Computed properties of CaCu2ZrSn2 (R3m)

CaCu2ZrSn2 was modelled from CaAu2ZrSn2 (R3m; itself made from TmAuSn by substitution) by replacing Au by Cu.

The geometry is from PBE (VASP, 500 eV cutoff) under symmetry constraints. Values from the machine-learned potential SevenNet-l3i5 follow a separate relaxation.

Computing times, on virtual CPUs of a shared server
Method | k-points | One run
PBE (VASP) | 9×9×9 | 4.2 min on 1 CPU
SevenNet-l3i5 | n/a | under 1 s on 1 CPU
One run is the wall time to compute the 6-atom cell from scratch, at fixed geometry with those k-points, plus any analysis of its bands, orbitals and charges, which differs between methods.

The density of states is a broadened average over interpolated bands, and can be 20% or more from the value at the Fermi level itself.

data_CaCu2ZrSn2
_symmetry_space_group_name_H-M 'R3m'
_symmetry_Int_Tables_number 160
_cell_length_a 4.479
_cell_length_b 4.479
_cell_length_c 22.59
_cell_angle_alpha 90
_cell_angle_beta 90
_cell_angle_gamma 120
loop_
_atom_site_label
_atom_site_fract_x
_atom_site_fract_y
_atom_site_fract_z
Ca1 0 0 0.251
Zr1 0 0 0.7516
Sn1 0 0 0.0034
Sn2 0 0 0.4966
Cu1 0 0 0.3785
Cu2 0 0 0.869

At 0 K, SevenNet-l3i5 finds no imaginary vibration in a supercell of 24 atoms.

Method | Formation energy (eV/atom) | Volume per atom (Å³) | Bulk modulus (GPa) | Density of states at E_F (states/eV per atom)
PBE | −0.405 | 21.80 | n/a | 0.21
SevenNet-l3i5 | −0.410 | 21.63 | 67 | n/a

It has no band gap in PBE.